Crystal record: CoPd4In (Cmmm)

This crystal was derived from AuAg4In (Cmmm) by replacing Ag by Pd, then replacing Au by Co.

r2SCAN: meta-GGA DFT, gave the structure
PBEsol: plane-wave DFT, relaxed for itself
PET-OMat-S: machine-learned potential, relaxed for itself

Computing times, on virtual CPUs of a shared AMD EPYC server
Method | k-points | One run
r2SCAN | 11×11×10 | 3.1 min on 2 CPUs
PBEsol | 11×11×10 | 2.1 min on 1 CPU
r2SCAN+rVV10 | 11×11×10 | 78 s on 2 CPUs
PET-OMat-S | n/a | under 1 s on 1 CPU
PBEsol+DMFT (w2dynamics) | 8×10×10 | not given
One run is the wall time to compute the 6-atom cell from scratch, at fixed geometry with those k-points, plus any analysis of its bands, orbitals and charges, which differs between methods. DMFT's k-points and times are for primitive cells, which can have fewer atoms, and one run covers its bands and all the iterations of its loop.

r2SCAN tends to overstate a metal's moments. The density of states is a broadened average over interpolated bands, and can be 20% or more from the value at the Fermi level itself. Bulk CoPd4In was computed with parallel spins. At its relaxed geometry under PBEsol, the lower of two antiparallel starts ends within 15 meV per magnetic atom, so the true order is left open. That test may not hold for r2SCAN, which finds much larger moments.

Property | r2SCAN | PBEsol | PET-OMat-S
Formation energy (eV/atom) | −0.255 | −0.172 | −0.177
Spin moment per atom (μB) | 0.42 | 0.37 | n/a
Volume per atom (Å³) | 15.18 | 14.69 | 15.47
Bulk modulus (GPa) | 161 | 179 | 141
Density of states at E_F (states/eV per atom) | 0.39 | 0.90 | n/a
Shear modulus (GPa) | 50 | 60 | 44
Debye temperature from elasticity (K) | 290 | 315 | 273
Highest phonon at Γ (cm⁻¹) | n/a | 223 | 200

It has no band gap in r2SCAN, and the states at the Fermi level are mainly Pd d and Co d. Dynamical mean-field theory (PBEsol+DMFT in w2dynamics; U = 7.3 eV and J = 0.88 eV on Co d; U = 5.1 eV and J = 0.7 eV on Pd d) describes the paramagnet at 600 K. Such results depend on U and J. The paramagnet is a metal whose carriers scatter off the localised d electrons of Co, so no mass enhancement is given. It has unscreened d moments of up to 1.9 μB.

At 0 K, PBEsol finds no imaginary vibration at the zone centre.

The crystal is orthorhombic (Cmmm). Its primitive cell in fractional coordinates:
a, b, c = 5.951, 5.951, 4.012 Å; α, β, γ = 90°, 90°, 140.14°
Pd 0.6623 0.3377 0
Pd 0.3377 0.6623 0
Pd 0.8379 0.1621 0.5
Pd 0.1621 0.8379 0.5
In 0.5 0.5 0.5
Co 0 0 0